Relaxed structures: Cd7ZnSe8

In Cd7ZnSe8, one Cd atom in 21 (site 5 of 7) was replaced by Al, Ag or Hg. All runs used one cell of 48 atoms, in which the atoms and the lattice relaxed.

Al substituting for Cd (site 5 of 7) in Cd7ZnSe8 (P3m1), 1 in 21, relaxed in PBEsol (VASP):
{"group": "P31m", "cell": {"a": 7.391, "c": 27.865}, "sites": [["Al", "1a", 0, 0, 0.2476], ["Cd", "1a", 0, 0, 0.5048], ["Cd", "1a", 0, 0, 0.755], ["Cd", "1a", 0, 0, 0.9929], ["Cd", "2b", "1/3", "2/3", 0.2476], ["Cd", "2b", "1/3", "2/3", 0.4994], ["Cd", "2b", "1/3", "2/3", 0.7556], ["Cd", "2b", "1/3", "2/3", 0.9947], ["Cd", "3c", 0, 0.6654, 0.6282], ["Cd", "3c", 0, 0.6675, 0.1219], ["Cd", "3c", 0, 0.6735, 0.3748], ["Se", "1a", 0, 0, 0.1607], ["Se", "1a", 0, 0, 0.4091], ["Se", "1a", 0, 0, 0.66], ["Se", "1a", 0, 0, 0.899], ["Se", "2b", "1/3", "2/3", 0.154], ["Se", "2b", "1/3", "2/3", 0.4034], ["Se", "2b", "1/3", "2/3", 0.6608], ["Se", "2b", "1/3", "2/3", 0.9001], ["Se", "3c", 0, 0.663, 0.533], ["Se", "3c", 0, 0.667, 0.7881], ["Se", "3c", 0, 0.6691, 0.0283], ["Se", "3c", 0, 0.691, 0.2777], ["Zn", "3c", 0, 0.6659, 0.8762]]}

Ag substituting for Cd (site 5 of 7) in Cd7ZnSe8 (P3m1), 1 in 21, spin-polarized, relaxed in PBEsol (VASP):
{"group": "P31m", "cell": {"a": 7.362, "c": 27.985}, "sites": [["Ag", "1a", 0, 0, 0.2479], ["Cd", "1a", 0, 0, 0.5005], ["Cd", "1a", 0, 0, 0.7553], ["Cd", "1a", 0, 0, 0.9943], ["Cd", "2b", "1/3", "2/3", 0.2484], ["Cd", "2b", "1/3", "2/3", 0.5009], ["Cd", "2b", "1/3", "2/3", 0.7552], ["Cd", "2b", "1/3", "2/3", 0.9941], ["Cd", "3c", 0, 0.6661, 0.3732], ["Cd", "3c", 0, 0.6667, 0.628], ["Cd", "3c", 0, 0.6705, 0.1215], ["Se", "1a", 0, 0, 0.1556], ["Se", "1a", 0, 0, 0.4068], ["Se", "1a", 0, 0, 0.6612], ["Se", "1a", 0, 0, 0.8997], ["Se", "2b", "1/3", "2/3", 0.1541], ["Se", "2b", "1/3", "2/3", 0.407], ["Se", "2b", "1/3", "2/3", 0.6612], ["Se", "2b", "1/3", "2/3", 0.8996], ["Se", "3c", 0, 0.6665, 0.0272], ["Se", "3c", 0, 0.6666, 0.7881], ["Se", "3c", 0, 0.6669, 0.5341], ["Se", "3c", 0, 0.6727, 0.2797], ["Zn", "3c", 0, 0.6668, 0.8757]]}

Hg substituting for Cd (site 5 of 7) in Cd7ZnSe8 (P3m1), 1 in 21, relaxed in PBEsol (VASP):
{"group": "P31m", "cell": {"a": 7.386, "c": 27.986}, "sites": [["Cd", "1a", 0, 0, 0.5016], ["Cd", "1a", 0, 0, 0.7553], ["Cd", "1a", 0, 0, 0.9937], ["Cd", "2b", "1/3", "2/3", 0.2476], ["Cd", "2b", "1/3", "2/3", 0.5018], ["Cd", "2b", "1/3", "2/3", 0.7553], ["Cd", "2b", "1/3", "2/3", 0.9936], ["Cd", "3c", 0, 0.6658, 0.1206], ["Cd", "3c", 0, 0.6666, 0.3749], ["Cd", "3c", 0, 0.6667, 0.6285], ["Hg", "1a", 0, 0, 0.2473], ["Se", "1a", 0, 0, 0.1526], ["Se", "1a", 0, 0, 0.4075], ["Se", "1a", 0, 0, 0.6612], ["Se", "1a", 0, 0, 0.8992], ["Se", "2b", "1/3", "2/3", 0.1535], ["Se", "2b", "1/3", "2/3", 0.4076], ["Se", "2b", "1/3", "2/3", 0.6612], ["Se", "2b", "1/3", "2/3", 0.8991], ["Se", "3c", 0, 0.6647, 0.2808], ["Se", "3c", 0, 0.6665, 0.0265], ["Se", "3c", 0, 0.6667, 0.7878], ["Se", "3c", 0, 0.6668, 0.5344], ["Zn", "3c", 0, 0.6667, 0.8754]]}
